Relaxed structures: In3Ga3As5Sb

In In3Ga3As5Sb, one In atom in 6 (next to 4 As) was replaced by Zn or Pb. All runs used one cell of 24 atoms, in which the atoms and the lattice relaxed.

In3Ga3As5Sb (Pmm2), relaxed in PBEsol:
{"group": "Pmm2", "cell": {"a": 4.201, "b": 12.601, "c": 5.969}, "sites": [["As", "1c", 0.5, 0, 0.7704], ["As", "2g", 0, 0.162, 0.2296], ["As", "2h", 0.5, 0.3277, 0.7688], ["Ga", "1d", 0.5, 0.5, 0.9735], ["Ga", "2h", 0.5, 0.1642, 0.0045], ["In", "1a", 0, 0, 0.5049], ["In", "2g", 0, 0.3222, 0.5063], ["Sb", "1b", 0, 0.5, 0.2328]]}

In3Ga3As5Sb (Pmm2), relaxed in r2SCAN+rVV10:
{"group": "Pmm2", "cell": {"a": 4.198, "b": 12.563, "c": 5.958}, "sites": [["As", "1c", 0.5, 0, 0.7703], ["As", "2g", 0, 0.1621, 0.2289], ["As", "2h", 0.5, 0.3276, 0.7687], ["Ga", "1d", 0.5, 0.5, 0.9753], ["Ga", "2h", 0.5, 0.1643, 0.0042], ["In", "1a", 0, 0, 0.5046], ["In", "2g", 0, 0.3224, 0.507], ["Sb", "1b", 0, 0.5, 0.232]]}

In3Ga3As5Sb (Pmm2), relaxed in HSE06:
{"group": "Pmm2", "cell": {"a": 4.22, "b": 12.632, "c": 5.99}, "sites": [["As", "1c", 0.5, 0, 0.7695], ["As", "2g", 0, 0.1623, 0.2306], ["As", "2h", 0.5, 0.3278, 0.7677], ["Ga", "1d", 0.5, 0.5, 0.976], ["Ga", "2h", 0.5, 0.1644, 0.0039], ["In", "1a", 0, 0, 0.5042], ["In", "2g", 0, 0.3228, 0.5066], ["Sb", "1b", 0, 0.5, 0.2327]]}

Zn substituting for In (next to 4 As) in In3Ga3As5Sb (Pmm2), 1 in 6, relaxed in r2SCAN:
{"group": "Amm2", "cell": {"a": 12.43, "b": 8.352, "c": 11.986}, "sites": [["As", "4c", 0.1505, 0, 0.8813], ["As", "4c", 0.1602, 0, 0.3863], ["As", "4d", 0, 0.2367, 0.6223], ["As", "8f", 0.3257, 0.2499, 0.6149], ["Ga", "4e", 0.5, 0.2494, 0.014], ["Ga", "8f", 0.1588, 0.247, 0.9974], ["In", "2a", 0, 0, 0.2427], ["In", "4c", 0.3163, 0, 0.7476], ["In", "4c", 0.3204, 0, 0.2464], ["Sb", "2b", 0.5, 0, 0.3839], ["Sb", "2b", 0.5, 0, 0.8825], ["Zn", "2a", 0, 0, 0.7462]]}

Zn substituting for In (next to 4 As) in In3Ga3As5Sb (Pmm2), 1 in 6, relaxed in PBEsol:
{"group": "Amm2", "cell": {"a": 12.387, "b": 8.328, "c": 11.938}, "sites": [["As", "4c", 0.1496, 0, 0.8809], ["As", "4c", 0.16, 0, 0.3865], ["As", "4d", 0, 0.2359, 0.6229], ["As", "8f", 0.3255, 0.2497, 0.615], ["Ga", "4e", 0.5, 0.2494, 0.014], ["Ga", "8f", 0.1587, 0.2467, 0.9973], ["In", "2a", 0, 0, 0.2423], ["In", "4c", 0.3161, 0, 0.7479], ["In", "4c", 0.3202, 0, 0.2463], ["Sb", "2b", 0.5, 0, 0.3836], ["Sb", "2b", 0.5, 0, 0.8822], ["Zn", "2a", 0, 0, 0.7459]]}

Zn substituting for In (next to 4 As) in In3Ga3As5Sb (Pmm2), 1 in 6, relaxed in r2SCAN+rVV10:
{"group": "Amm2", "cell": {"a": 12.374, "b": 8.316, "c": 11.939}, "sites": [["As", "4c", 0.1502, 0, 0.8814], ["As", "4c", 0.1601, 0, 0.3865], ["As", "4d", 0, 0.2364, 0.6225], ["As", "8f", 0.3256, 0.2498, 0.6148], ["Ga", "4e", 0.5, 0.2494, 0.0141], ["Ga", "8f", 0.1588, 0.2469, 0.9973], ["In", "2a", 0, 0, 0.2425], ["In", "4c", 0.3161, 0, 0.7476], ["In", "4c", 0.3202, 0, 0.2464], ["Sb", "2b", 0.5, 0, 0.3838], ["Sb", "2b", 0.5, 0, 0.8822], ["Zn", "2a", 0, 0, 0.7462]]}

Zn substituting for In (next to 4 As) in In3Ga3As5Sb (Pmm2), 1 in 6, relaxed in HSE06:
{"group": "Amm2", "cell": {"a": 12.499, "b": 8.368, "c": 11.97}, "sites": [["As", "4c", 0.1518, 0, 0.8807], ["As", "4c", 0.1604, 0, 0.3854], ["As", "4d", 0, 0.2379, 0.6214], ["As", "8f", 0.326, 0.2496, 0.6153], ["Ga", "4e", 0.5, 0.2495, 0.0143], ["Ga", "8f", 0.1594, 0.2468, 0.9974], ["In", "2a", 0, 0, 0.2429], ["In", "4c", 0.3173, 0, 0.7484], ["In", "4c", 0.3209, 0, 0.2466], ["Sb", "2b", 0.5, 0, 0.3834], ["Sb", "2b", 0.5, 0, 0.8822], ["Zn", "2a", 0, 0, 0.7468]]}

Pb substituting for In (next to 4 As) in In3Ga3As5Sb (Pmm2), 1 in 6, relaxed in r2SCAN:
{"group": "Amm2", "cell": {"a": 12.727, "b": 8.47, "c": 12.068}, "sites": [["As", "4c", 0.1631, 0, 0.3851], ["As", "4c", 0.1703, 0, 0.8882], ["As", "4d", 0, 0.2395, 0.1086], ["As", "8f", 0.3288, 0.2499, 0.1164], ["Ga", "4e", 0.5, 0.2499, 0.5124], ["Ga", "8f", 0.1673, 0.2494, 0.4984], ["In", "2a", 0, 0, 0.2504], ["In", "4c", 0.3234, 0, 0.247], ["In", "4c", 0.3259, 0, 0.7455], ["Pb", "2a", 0, 0, 0.7475], ["Sb", "2b", 0.5, 0, 0.3843], ["Sb", "2b", 0.5, 0, 0.8851]]}

Pb substituting for In (next to 4 As) in In3Ga3As5Sb (Pmm2), 1 in 6, relaxed in PBEsol:
{"group": "Amm2", "cell": {"a": 12.733, "b": 8.436, "c": 11.993}, "sites": [["As", "4c", 0.1633, 0, 0.3851], ["As", "4c", 0.1692, 0, 0.8875], ["As", "4d", 0, 0.2392, 0.1088], ["As", "8f", 0.3289, 0.2493, 0.1161], ["Ga", "4e", 0.5, 0.2498, 0.5126], ["Ga", "8f", 0.1672, 0.2488, 0.4988], ["In", "2a", 0, 0, 0.2517], ["In", "4c", 0.3234, 0, 0.2474], ["In", "4c", 0.3258, 0, 0.7453], ["Pb", "2a", 0, 0, 0.747], ["Sb", "2b", 0.5, 0, 0.3839], ["Sb", "2b", 0.5, 0, 0.8844]]}

Pb substituting for In (next to 4 As) in In3Ga3As5Sb (Pmm2), 1 in 6, relaxed in r2SCAN+rVV10:
{"group": "Amm2", "cell": {"a": 12.67, "b": 8.432, "c": 12.014}, "sites": [["As", "4c", 0.163, 0, 0.3853], ["As", "4c", 0.1701, 0, 0.8883], ["As", "4d", 0, 0.2392, 0.1085], ["As", "8f", 0.3288, 0.2498, 0.1163], ["Ga", "4e", 0.5, 0.2499, 0.5126], ["Ga", "8f", 0.1672, 0.2494, 0.4984], ["In", "2a", 0, 0, 0.2505], ["In", "4c", 0.3233, 0, 0.247], ["In", "4c", 0.3258, 0, 0.7454], ["Pb", "2a", 0, 0, 0.7473], ["Sb", "2b", 0.5, 0, 0.3842], ["Sb", "2b", 0.5, 0, 0.885]]}

Pb substituting for In (next to 4 As) in In3Ga3As5Sb (Pmm2), 1 in 6, relaxed in HSE06:
{"group": "Amm2", "cell": {"a": 12.721, "b": 8.486, "c": 12.093}, "sites": [["As", "4c", 0.1634, 0, 0.3852], ["As", "4c", 0.1696, 0, 0.8865], ["As", "4d", 0, 0.237, 0.1091], ["As", "8f", 0.3291, 0.2496, 0.1171], ["Ga", "4e", 0.5, 0.2497, 0.0124], ["Ga", "8f", 0.1674, 0.2494, 0.9983], ["In", "2a", 0, 0, 0.2515], ["In", "4c", 0.3237, 0, 0.2474], ["In", "4c", 0.3261, 0, 0.7457], ["Pb", "2a", 0, 0, 0.7453], ["Sb", "2b", 0.5, 0, 0.3845], ["Sb", "2b", 0.5, 0, 0.8848]]}
